Crystal record: AuNbS3 (P21/m)

The starting structure is a calculated one from the Alexandria database (agm005877571).

How was it computed?
Our DFT code relaxed the cell in r2SCAN+D3(BJ), with our DFT code's soft PAW datasets, plane waves to 500 eV, Gaussian smearing of 0.1 eV. That geometry also served for TASK (VASP). A copy was also relaxed with the hybrid HSE06+D3 (VASP) and rVV10 (our DFT code).

Computing times, on virtual CPUs of a shared AMD EPYC server
Method | k-points | One run
r2SCAN+D3(BJ) (our DFT code) | 4×9×4 | 67 s on 1 CPU
r2SCAN+D3(BJ) (VASP) | 4×9×4 | not given
rVV10 (our DFT code) | 4×9×4 | 46 s on 1 CPU
TASK (VASP) | 4×9×4 | not given
r2SCAN+rVV10 (our DFT code) | 4×9×4 | 1.9 min on 2 CPUs
HSE06+D3 (VASP) | 2×5×2 | not given
PBEsol+DMFT (w2dynamics) | 10×6×4 | not given
One run is the wall time to compute the 10-atom cell from scratch, at fixed geometry with those k-points, plus any analysis of its bands, orbitals and charges, which differs between methods. Semilocal runs correct the energies, forces and stresses of HSE06+D3 (VASP) for a coarse k-mesh, and a single run's time leaves them out. DMFT's k-points and times are for primitive cells, which can have fewer atoms, and one run covers its bands and all the iterations of its loop.

The formation energy's elemental references include the S8 molecule. HSE06+D3 (VASP): In tests on layered crystals, this functional mostly had a layer's own lattice within 1%, but put the layers 2 to 3% too far apart. TASK is a meta-GGA for band gaps, whose exchange depends strongly on the kinetic energy density, with LDA correlation. The HSE06+D3 k-mesh is coarse, which can put its gap about 0.05 eV off.

What does the calculation predict?
Property | Method and value
Band gap (eV) | r2SCAN+D3(BJ) gives 0.18, HSE06+D3 gives 0.64, rVV10 gives 0.07, TASK gives 0.38
Formation energy (eV/atom) | r2SCAN+D3(BJ) gives −0.778, rVV10 gives −0.708
Volume per atom (Å³) | r2SCAN+D3(BJ) gives 21.10, HSE06+D3 gives 21.33, rVV10 gives 21.99
Bulk modulus (GPa) | rVV10 gives 47
Shear modulus (GPa) | rVV10 gives 15
Highest phonon at Γ (cm⁻¹) | rVV10 gives 414

Dynamical mean-field theory (PBEsol+DMFT in w2dynamics; U = 3 eV and J = 0.48 eV on Nb d; a static U of 3 eV on S p) describes the paramagnet at 600 K. Such results depend on U and J, and some true Mott insulators stay metals. The paramagnet is a semimetal, or has a gap too narrow to survive at this temperature. It has no large unscreened d moment.

What is known of its stability?
At 0 K, rVV10 finds no imaginary vibration at the zone centre.

Where are the atoms?
The crystal is monoclinic (P21/m). Its primitive cell in extended XYZ format, in Å:
10
Lattice="7.4611 0 -0.2133 0 3.2864 0 -2.5755 0 8.6783" pbc="T T T"
S 1.587 2.465 2.83
S 3.299 0.822 5.635
S -0.131 2.465 8.509
S 5.017 0.822 -0.044
S 4.514 2.465 2.681
S 0.371 0.822 5.784
Nb 1.904 2.465 6.857
Nb 2.982 0.822 1.608
Au -0.683 2.465 2.568
Au 5.568 0.822 5.897